Relaxed structures: Ar

Hydrostatic pressure was applied to Ar. The atoms and the lattice relaxed at each pressure.

Ar (Im-3m), at 2 GPa, relaxed in HSE06+D3 (VASP):
{"group": "Im-3m", "cell": {"a": 3.969}, "sites": [["Ar", "2a", 0, 0, 0]]}

Ar (Im-3m), at 2 GPa, relaxed in rVV10 (our DFT code):
{"group": "Im-3m", "cell": {"a": 3.848}, "sites": [["Ar", "2a", 0, 0, 0]]}

Ar (Im-3m), at 2 GPa, relaxed in r2SCAN+D3(BJ) (our DFT code):
{"group": "Im-3m", "cell": {"a": 3.878}, "sites": [["Ar", "2a", 0, 0, 0]]}

Ar (Im-3m), at 4 GPa, relaxed in HSE06+D3 (VASP):
{"group": "Im-3m", "cell": {"a": 3.805}, "sites": [["Ar", "2a", 0, 0, 0]]}

Ar (Im-3m), at 4 GPa, relaxed in rVV10 (our DFT code):
{"group": "Im-3m", "cell": {"a": 3.727}, "sites": [["Ar", "2a", 0, 0, 0]]}

Ar (Im-3m), at 4 GPa, relaxed in r2SCAN+D3(BJ) (our DFT code):
{"group": "Im-3m", "cell": {"a": 3.744}, "sites": [["Ar", "2a", 0, 0, 0]]}

Ar (Im-3m), at 6 GPa, relaxed in HSE06+D3 (VASP):
{"group": "Im-3m", "cell": {"a": 3.705}, "sites": [["Ar", "2a", 0, 0, 0]]}

Ar (Im-3m), at 6 GPa, relaxed in rVV10 (our DFT code):
{"group": "Im-3m", "cell": {"a": 3.647}, "sites": [["Ar", "2a", 0, 0, 0]]}

Ar (Im-3m), at 6 GPa, relaxed in r2SCAN+D3(BJ) (our DFT code):
{"group": "Im-3m", "cell": {"a": 3.658}, "sites": [["Ar", "2a", 0, 0, 0]]}
